GeSb2Se2Te2 (Pmm2)

The starting structure is that of GeSb2Te4 (I-4m2), with 1/2 of the Te replaced by Se in one ordered arrangement.

PBE: plane-wave DFT (GPAW), gave the structure
HSE06: hybrid DFT (VASP), at the PBE geometry
PET-OMAD-S: machine-learned potential, relaxed for itself

Computing times, on virtual CPUs of a shared server
Method | k-points | One run
PBE (GPAW) | 4×4×2 | 3.2 min on 4 CPUs
r2SCAN (VASP) | 4×4×2 | not given
HSE06 (VASP) | 2×3×1 | not given
PET-OMAD-S | n/a | under 1 s on 1 CPU
One run is the wall time to compute the 14-atom cell from scratch, at fixed geometry with those k-points, plus any analysis of its bands, orbitals and charges, which differs between methods.

A machine-learned potential finds that this structure, once disturbed, distorts and gains at least 27 meV per atom. The HSE06 k-mesh misses a band edge, which was reached by a step of 0.39 eV along the PBE bands. Spin-orbit coupling is left out of the properties listed below, though the crystal holds Te.

The crystal is orthorhombic, Pmm2 (No. 25), with a = 5.871 Å, b = 5.995 Å, c = 12.198 Å. Its sites are Ge 1a (0, 0, 0.9675), 1d (1/2, 1/2, 0.4843); Se 1b (0, 1/2, 0.0170), 1a (0, 0, 0.7672), 1b (0, 1/2, 0.4884), 1c (1/2, 0, 0.5232); Sb 1a (0, 0, 0.4850), 1c (1/2, 0, 0.7510), 1d (1/2, 1/2, 0.9823), 1b (0, 1/2, 0.2488); Te 1a (0, 0, 0.2583), 1d (1/2, 1/2, 0.2647), 1c (1/2, 0, 0.0102), 1d (1/2, 1/2, 0.7521).

At 0 K, PET-OMAD-S finds it unstable, with imaginary vibration at the zone centre (down to 97i cm⁻¹).

Property | Method and value
Band gap (eV) | PBE gives 0.00, HSE06 gives 0.31
Formation energy (eV/atom) | PBE gives −0.074, PET-OMAD-S gives −0.071
Volume per atom (Å³) | PBE gives 30.67, PET-OMAD-S gives 28.80

It has no band gap in PBE.